Relaxed structures: InGaPAs

Biaxial strain was applied to InGaPAs in the (0001) plane. Positive strain is tensile. Indices refer to the conventional cell of the ordered crystal (R3m). The atoms and the rest of the lattice relaxed, so that the only stress is the imposed one.

InGaPAs (R3m), relaxed in LDA (VASP):
{"group": "R3m", "cell": {"a": 4.035, "c": 19.963}, "sites": [["As", "3a", 0, 0, 0.494], ["Ga", "3a", 0, 0, 0.3728], ["In", "3a", 0, 0, 0.8784], ["P", "3a", 0, 0, 0.0048]]}

InGaPAs (R3m), -1.5% biaxial strain in the (0001) plane, relaxed in LDA (VASP):
{"group": "R3m", "cell": {"a": 3.974, "c": 20.13}, "sites": [["As", "3a", 0, 0, 0.4932], ["Ga", "3a", 0, 0, 0.3731], ["In", "3a", 0, 0, 0.8793], ["P", "3a", 0, 0, 0.0044]]}

InGaPAs (R3m), -0.75% biaxial strain in the (0001) plane, relaxed in LDA (VASP):
{"group": "R3m", "cell": {"a": 4.005, "c": 20.046}, "sites": [["As", "3a", 0, 0, 0.5064], ["Ga", "3a", 0, 0, 0.627], ["In", "3a", 0, 0, 0.1212], ["P", "3a", 0, 0, 0.9954]]}

InGaPAs (R3m), +0.75% biaxial strain in the (0001) plane, relaxed in LDA (VASP):
{"group": "R3m", "cell": {"a": 4.065, "c": 19.882}, "sites": [["As", "3a", 0, 0, 0.5056], ["Ga", "3a", 0, 0, 0.6274], ["In", "3a", 0, 0, 0.122], ["P", "3a", 0, 0, 0.995]]}

InGaPAs (R3m), +1.5% biaxial strain in the (0001) plane, relaxed in LDA (VASP):
{"group": "R3m", "cell": {"a": 4.095, "c": 19.802}, "sites": [["As", "3a", 0, 0, 0.5052], ["Ga", "3a", 0, 0, 0.6275], ["In", "3a", 0, 0, 0.1224], ["P", "3a", 0, 0, 0.9948]]}

InGaPAs (R3m), +1.5% biaxial strain in the (0001) plane, other dimensions held, relaxed in LDA (VASP):
{"group": "R3m", "cell": {"a": 4.095, "c": 19.963}, "sites": [["As", "3a", 0, 0, 0.5054], ["Ga", "3a", 0, 0, 0.6273], ["In", "3a", 0, 0, 0.1223], ["P", "3a", 0, 0, 0.9951]]}
